Crystal record: Rb3NaLiI5 (Imm2)

Rb3NaLiI5 was modelled from Cs3Li2Br5 (Imm2) by replacing Br by I, then replacing Cs by Rb, then replacing 50% of the Li by Na in an ordered pattern.

How was it computed?
HSE06: hybrid DFT (our DFT code), gave the structure
r2SCAN: meta-GGA DFT (our DFT code), relaxed for itself
PET-OMat-S: machine-learned potential, relaxed for itself

Computing times, on virtual CPUs of a shared AMD EPYC server
Method | k-points | One run
HSE06 (our DFT code) | 4×4×4 | 3.5 min on 4 CPUs
r2SCAN (our DFT code) | 6×6×6 | 3.2 min on 2 CPUs
r2SCAN+D3(BJ)-ATM (our DFT code) | 6×6×6 | 1.8 min on 1 CPU
HISS (our DFT code) | 4×4×4 | 86 s on 4 CPUs
PET-OMat-S | n/a | under 1 s on 1 CPU
One run is the wall time to compute the 10-atom cell from scratch, at fixed geometry with those k-points, plus any analysis of its bands, orbitals and charges, which differs between methods. Semilocal runs correct the energies, forces and stresses of HSE06 (our DFT code) and HISS (our DFT code) for a coarse k-mesh, and a single run's time leaves them out.

Spin-orbit coupling is left out of the properties listed below, though the crystal holds I. The formation energy's elemental references include the I2 molecule. The HSE06 k-mesh is coarse, which can put its gap about 0.05 eV off.

Where are the atoms?
data_Rb3NaLiI5
_symmetry_space_group_name_H-M 'Imm2'
_symmetry_Int_Tables_number 44
_cell_length_a 4.605
_cell_length_b 6.313
_cell_length_c 28.212
_cell_angle_alpha 90
_cell_angle_beta 90
_cell_angle_gamma 90
loop_
_atom_site_label
_atom_site_fract_x
_atom_site_fract_y
_atom_site_fract_z
Na1 0 0 0.7152
Li1 0 0 0.2865
I1 0 0.5 0.4991
I2 0.5 0 0.2238
I3 0 0.5 0.2859
I4 0 0 0.6067
I5 0 0 0.3867
Rb1 0.5 0 0.497
Rb2 0 0 0.8875
Rb3 0 0 0.1118

What is known of its stability?
At 0 K, HSE06 finds it unstable, with imaginary vibration at the zone centre (down to 88i cm⁻¹). Its HSE06 energy of mixing from Rb3Li2I5 and Rb3Na2I5 in the Immm structure is +6 meV/atom.

What does the calculation predict?
Property | HSE06 | r2SCAN | PET-OMat-S
Band gap (eV) | 4.45 | 4.18 | n/a
Formation energy (eV/atom) | −1.565 | −1.699 | −1.470
Volume per atom (Å³) | 41.01 | 40.43 | 41.88
Harmonic-mean electron mass (m_e) | n/a | 0.317 | n/a

Local-orbital LDA in the program SIESTA disagrees on the volume per atom, giving 36.28 Å³. mBEEF in the program VASP has no result, as its relaxation didn't settle in 14 steps.